Tetragonal Mg2Sc2Co from first principles

The starting structure is a calculated one from the Alexandria database (agm005927473).

We optimised the atoms and lattice with plane-wave PBEsol in VASP, keeping the symmetry. For comparison we relaxed it with the machine-learned potential PET-OMat-S and LAK (VASP).

Computing times, on virtual CPUs of a shared Intel Xeon server
Method | k-points | One run
PBEsol (VASP) | 11×11×11 | not given
LAK (VASP) | 11×11×11 | not given
PET-OMat-S | n/a | under 1 s on 1 CPU
PBEsol+DMFT (w2dynamics) | 12×12×12 | 8 min on 8 CPUs
One run is the wall time to compute the 5-atom cell from scratch, at fixed geometry with those k-points, plus any analysis of its bands, orbitals and charges, which differs between methods. DMFT's k-points and times are for primitive cells, which can have fewer atoms, and one run covers its bands and all the iterations of its loop.

The anisotropy is the energy with the spins across an axis, as a mean over such directions, less that with them along it. Here that axis is the crystal's main axis of symmetry. It is the spin-orbit part alone, with no dipolar or shape energy, for a perfectly ordered crystal at 0 K, from the magnetic force theorem on a finer k-mesh than the one listed (in the first method, 20×20×20). In tests on 17 metals, PBEsol gave the measured sign for 16, but came within a factor of two for only 10. Bulk Mg2Sc2Co was computed with parallel spins. At its relaxed geometry under PBEsol, the lower of two antiparallel starts ends within 15 meV per magnetic atom, so the true order is left open. A review of the runs doubts the spin moment per atom from PBEsol (VASP), as the k-mesh, or the interpolation on it, may be too coarse.

The crystal is tetragonal (I4/mmm). Its primitive cell in POSCAR format:
Mg2Sc2Co
1.0
0 -3.1247 0
-3.1247 0 0
1.5623 -1.5623 -9.9621
Mg Sc Co
2 2 1
Direct
0.1947 0.8053 0.6106
0.8053 0.1947 0.3894
0.4246 0.5754 0.1507
0.5754 0.4246 0.8493
0 0 0

Method | Formation energy (eV/atom) | Spin moment per atom (μB) | Volume per atom (Å³) | Magnetocrystalline anisotropy (positive for an easy axis), in meV/atom
PBEsol | −0.194 | 0.11 | 19.45 | 0.001
PET-OMat-S | −0.192 | n/a | 20.19 | n/a
LAK | −0.196 | 0.21 | 20.77 | n/a

It has no band gap in PBEsol, and the states at the Fermi level are mainly Co d and Sc d. Dynamical mean-field theory (PBEsol+DMFT in w2dynamics; U = 7.3 eV and J = 0.88 eV on Co d) describes the paramagnet at 600 K. Such results depend on U and J. The paramagnet is a Fermi liquid. It has a mass enhancement of 1.3 and no large unscreened d moment.

At 0 K, PBEsol finds no imaginary vibration at the zone centre.